Relaxed structures: InGaAlAs3

One point defect at a time was put into InGaAlAs3: Al vacancy; As vacancy (next to 3 Al and 1 In). The perfect cell has 24 atoms. Its lattice was held, and the atoms relaxed.

InGaAlAs3 (P3m1), relaxed in optPBE-vdW (VASP):
{"group": "P3m1", "cell": {"a": 4.18, "c": 10.26}, "sites": [["Al", "1b", "1/3", "2/3", 0.4224], ["As", "1a", 0, 0, 0.9858], ["As", "1b", "1/3", "2/3", 0.6653], ["As", "1c", "2/3", "1/3", 0.3477], ["Ga", "1a", 0, 0, 0.743], ["In", "1c", "2/3", "1/3", 0.0857]]}

A neutral Al vacancy in InGaAlAs3 (P3m1), 24-atom cell, relaxed in r2SCAN (VASP):
{"group": "P3m1", "cell": {"a": 8.226, "c": 10.092}, "sites": [["Al", "3d", 0.0028, 0.5014, 0.5794], ["As", "1a", 0, 0, 0.3547], ["As", "1b", "1/3", "2/3", 0.0132], ["As", "1c", "2/3", "1/3", 0.6529], ["As", "3d", 0.1625, 0.325, 0.6464], ["As", "3d", 0.3289, 0.1645, 0.0159], ["As", "3d", 0.5007, 0.0013, 0.3338], ["Ga", "1b", "1/3", "2/3", 0.2577], ["Ga", "3d", 0.3255, 0.1628, 0.2615], ["In", "1c", "2/3", "1/3", 0.9163], ["In", "3d", 0.1664, 0.3328, 0.9055]]}

A neutral Al vacancy in InGaAlAs3 (P3m1), 24-atom cell, relaxed in optPBE-vdW (VASP):
{"group": "P3m1", "cell": {"a": 8.36, "c": 10.26}, "sites": [["Al", "3d", 0.0044, 0.5022, 0.5804], ["As", "1a", 0, 0, 0.364], ["As", "1b", "1/3", "2/3", 0.0114], ["As", "1c", "2/3", "1/3", 0.6522], ["As", "3d", 0.1595, 0.3189, 0.6431], ["As", "3d", 0.3278, 0.1639, 0.0161], ["As", "3d", 0.5007, 0.0014, 0.3348], ["Ga", "1b", "1/3", "2/3", 0.2575], ["Ga", "3d", 0.3233, 0.1617, 0.2628], ["In", "1c", "2/3", "1/3", 0.9166], ["In", "3d", 0.1661, 0.3323, 0.9029]]}

A neutral Al vacancy in InGaAlAs3 (P3m1), 24-atom cell, relaxed in LDA (CP2K):
{"group": "P3m1", "cell": {"a": 8.156, "c": 9.999}, "sites": [["Al", "3d", 0.0057, 0.5029, 0.5818], ["As", "1a", 0, 0, 0.3683], ["As", "1b", "1/3", "2/3", 0.0094], ["As", "1c", "2/3", "1/3", 0.6534], ["As", "3d", 0.1555, 0.311, 0.6408], ["As", "3d", 0.3267, 0.1634, 0.0169], ["As", "3d", 0.5005, 0.0011, 0.3345], ["Ga", "1b", "1/3", "2/3", 0.2562], ["Ga", "3d", 0.3227, 0.1613, 0.2638], ["In", "1c", "2/3", "1/3", 0.918], ["In", "3d", 0.1657, 0.3314, 0.9011]]}

A neutral As vacancy (next to 3 Al and 1 In) in InGaAlAs3 (P3m1), 24-atom cell, spin-polarized, relaxed in r2SCAN (VASP):
{"group": "P3m1", "cell": {"a": 8.226, "c": 10.092}, "sites": [["Al", "1b", "1/3", "2/3", 0.5709], ["Al", "3d", 0.3489, 0.1745, 0.5876], ["As", "1b", "1/3", "2/3", 0.3231], ["As", "1c", "2/3", "1/3", 0.0197], ["As", "3d", 0.0063, 0.5032, 0.6638], ["As", "3d", 0.1505, 0.301, 0.0046], ["As", "3d", 0.3286, 0.1643, 0.3427], ["Ga", "1c", "2/3", "1/3", 0.2638], ["Ga", "3d", 0.1633, 0.3267, 0.2503], ["In", "1a", 0, 0, 0.8283], ["In", "3d", 0.0097, 0.5049, 0.9313]]}

A neutral As vacancy (next to 3 Al and 1 In) in InGaAlAs3 (P3m1), 24-atom cell, spin-polarized, relaxed in optPBE-vdW (VASP):
{"group": "P3m1", "cell": {"a": 8.36, "c": 10.26}, "sites": [["Al", "1b", "1/3", "2/3", 0.5703], ["Al", "3d", 0.3583, 0.1792, 0.5843], ["As", "1b", "1/3", "2/3", 0.3243], ["As", "1c", "2/3", "1/3", 0.0181], ["As", "3d", 0.0074, 0.5037, 0.6658], ["As", "3d", 0.1477, 0.2955, 0.0052], ["As", "3d", 0.3292, 0.1646, 0.342], ["Ga", "1c", "2/3", "1/3", 0.2626], ["Ga", "3d", 0.1639, 0.3278, 0.2511], ["In", "1a", 0, 0, 0.8189], ["In", "3d", 0.0131, 0.5066, 0.9357]]}

A neutral As vacancy (next to 3 Al and 1 In) in InGaAlAs3 (P3m1), 24-atom cell, spin-polarized, relaxed in LDA (CP2K):
{"group": "P3m1", "cell": {"a": 8.156, "c": 9.999}, "sites": [["Al", "1b", "1/3", "2/3", 0.5706], ["Al", "3d", 0.3447, 0.1723, 0.59], ["As", "1b", "1/3", "2/3", 0.321], ["As", "1c", "2/3", "1/3", 0.0203], ["As", "3d", 0.0066, 0.5033, 0.6647], ["As", "3d", 0.148, 0.296, 0.0027], ["As", "3d", 0.3279, 0.1639, 0.3436], ["Ga", "1c", "2/3", "1/3", 0.2661], ["Ga", "3d", 0.163, 0.326, 0.2495], ["In", "1a", 0, 0, 0.82], ["In", "3d", 0.011, 0.5055, 0.9323]]}
